Relaxed structures: SiSn

Hydrostatic pressure was applied to SiSn. The atoms and the lattice relaxed at each pressure.

SiSn (I-4m2), at 1.5 GPa, relaxed in PBEsol (GPAW):
{"group": "I-4m2", "cell": {"a": 5.269, "c": 2.967}, "sites": [["Si", "2a", 0, 0, 0], ["Sn", "2c", 0, 0.5, 0.25]]}

SiSn (I-4m2), at 3 GPa, relaxed in PBEsol (GPAW):
{"group": "I-4m2", "cell": {"a": 5.241, "c": 2.945}, "sites": [["Si", "2a", 0, 0, 0], ["Sn", "2c", 0, 0.5, 0.25]]}

SiSn (I-4m2), at 6 GPa, relaxed in PBEsol (GPAW):
{"group": "I-4m2", "cell": {"a": 5.192, "c": 2.908}, "sites": [["Si", "2a", 0, 0, 0], ["Sn", "2c", 0, 0.5, 0.25]]}
